Relaxed structures: AgZnSn

In AgZnSn, every Ag atom was replaced by Li or Rh. Each began in the structure of AgZnSn, and the atoms and the lattice relaxed within its symmetry.

AgZnSn (F-43m), relaxed in PBEsol (our DFT code):
{"group": "F-43m", "cell": {"a": 6.307}, "sites": [["Ag", "4a", 0, 0, 0], ["Sn", "4d", 0.25, 0.25, 0.75], ["Zn", "4c", 0.25, 0.25, 0.25]]}

AgZnSn (F-43m), relaxed in rev-vdW-DF2 (Quantum ESPRESSO):
{"group": "F-43m", "cell": {"a": 6.382}, "sites": [["Ag", "4a", 0, 0, 0], ["Sn", "4d", 0.25, 0.25, 0.75], ["Zn", "4c", 0.25, 0.25, 0.25]]}

AgZnSn (F-43m), relaxed in TPSS (VASP):
{"group": "F-43m", "cell": {"a": 6.336}, "sites": [["Ag", "4a", 0, 0, 0], ["Sn", "4d", 0.25, 0.25, 0.75], ["Zn", "4c", 0.25, 0.25, 0.25]]}

AgZnSn (F-43m), relaxed in SCAN+rVV10 (VASP):
{"group": "F-43m", "cell": {"a": 6.284}, "sites": [["Ag", "4a", 0, 0, 0], ["Sn", "4d", 0.25, 0.25, 0.75], ["Zn", "4c", 0.25, 0.25, 0.25]]}

AgZnSn (F-43m), relaxed in HSE06 (our DFT code):
{"group": "F-43m", "cell": {"a": 6.394}, "sites": [["Ag", "4a", 0, 0, 0], ["Sn", "4d", 0.25, 0.25, 0.75], ["Zn", "4c", 0.25, 0.25, 0.25]]}

LiZnSn (F-43m), unstable to distortion according to a learned potential, relaxed in PBEsol (our DFT code):
{"group": "F-43m", "cell": {"a": 6.075}, "sites": [["Li", "4a", 0, 0, 0], ["Sn", "4d", 0.25, 0.25, 0.75], ["Zn", "4c", 0.25, 0.25, 0.25]]}

LiZnSn (F-43m), unstable to distortion according to a learned potential, relaxed in rev-vdW-DF2 (Quantum ESPRESSO):
{"group": "F-43m", "cell": {"a": 6.161}, "sites": [["Li", "4a", 0, 0, 0], ["Sn", "4d", 0.25, 0.25, 0.75], ["Zn", "4c", 0.25, 0.25, 0.25]]}

LiZnSn (F-43m), unstable to distortion according to a learned potential, relaxed in TPSS (VASP):
{"group": "F-43m", "cell": {"a": 6.106}, "sites": [["Li", "4a", 0, 0, 0], ["Sn", "4d", 0.25, 0.25, 0.75], ["Zn", "4c", 0.25, 0.25, 0.25]]}

LiZnSn (F-43m), unstable to distortion according to a learned potential, relaxed in SCAN+rVV10 (VASP):
{"group": "F-43m", "cell": {"a": 6.068}, "sites": [["Li", "4a", 0, 0, 0], ["Sn", "4d", 0.25, 0.25, 0.75], ["Zn", "4c", 0.25, 0.25, 0.25]]}

LiZnSn (F-43m), unstable to distortion according to a learned potential, relaxed in HSE06 (our DFT code):
{"group": "F-43m", "cell": {"a": 6.17}, "sites": [["Li", "4a", 0, 0, 0], ["Sn", "4d", 0.25, 0.25, 0.75], ["Zn", "4c", 0.25, 0.25, 0.25]]}

RhZnSn (F-43m), relaxed in rev-vdW-DF2 (Quantum ESPRESSO):
{"group": "F-43m", "cell": {"a": 6.1}, "sites": [["Rh", "4a", 0, 0, 0], ["Sn", "4d", 0.25, 0.25, 0.75], ["Zn", "4c", 0.25, 0.25, 0.25]]}

RhZnSn (F-43m), relaxed in TPSS (VASP):
{"group": "F-43m", "cell": {"a": 6.071}, "sites": [["Rh", "4a", 0, 0, 0], ["Sn", "4d", 0.25, 0.25, 0.75], ["Zn", "4c", 0.25, 0.25, 0.25]]}

RhZnSn (F-43m), relaxed in SCAN+rVV10 (VASP):
{"group": "F-43m", "cell": {"a": 6.038}, "sites": [["Rh", "4a", 0, 0, 0], ["Sn", "4d", 0.25, 0.25, 0.75], ["Zn", "4c", 0.25, 0.25, 0.25]]}

RhZnSn (F-43m), held on the lattice of AgZnSn, relaxed in r2SCAN (our DFT code):
{"group": "F-43m", "cell": {"a": 6.344}, "sites": [["Rh", "4a", 0, 0, 0], ["Sn", "4d", 0.25, 0.25, 0.75], ["Zn", "4c", 0.25, 0.25, 0.25]]}

RhZnSn (F-43m), held on the lattice of AgZnSn, relaxed in PBEsol (our DFT code):
{"group": "F-43m", "cell": {"a": 6.307}, "sites": [["Rh", "4a", 0, 0, 0], ["Sn", "4d", 0.25, 0.25, 0.75], ["Zn", "4c", 0.25, 0.25, 0.25]]}

RhZnSn (F-43m), held on the lattice of AgZnSn, relaxed in rev-vdW-DF2 (Quantum ESPRESSO):
{"group": "F-43m", "cell": {"a": 6.382}, "sites": [["Rh", "4a", 0, 0, 0], ["Sn", "4d", 0.25, 0.25, 0.75], ["Zn", "4c", 0.25, 0.25, 0.25]]}

RhZnSn (F-43m), held on the lattice of AgZnSn, relaxed in TPSS (VASP):
{"group": "F-43m", "cell": {"a": 6.336}, "sites": [["Rh", "4a", 0, 0, 0], ["Sn", "4d", 0.25, 0.25, 0.75], ["Zn", "4c", 0.25, 0.25, 0.25]]}

RhZnSn (F-43m), held on the lattice of AgZnSn, relaxed in SCAN+rVV10 (VASP):
{"group": "F-43m", "cell": {"a": 6.284}, "sites": [["Rh", "4a", 0, 0, 0], ["Sn", "4d", 0.25, 0.25, 0.75], ["Zn", "4c", 0.25, 0.25, 0.25]]}

RhZnSn (F-43m), held on the lattice of AgZnSn, relaxed in HSE06 (our DFT code):
{"group": "F-43m", "cell": {"a": 6.394}, "sites": [["Rh", "4a", 0, 0, 0], ["Sn", "4d", 0.25, 0.25, 0.75], ["Zn", "4c", 0.25, 0.25, 0.25]]}
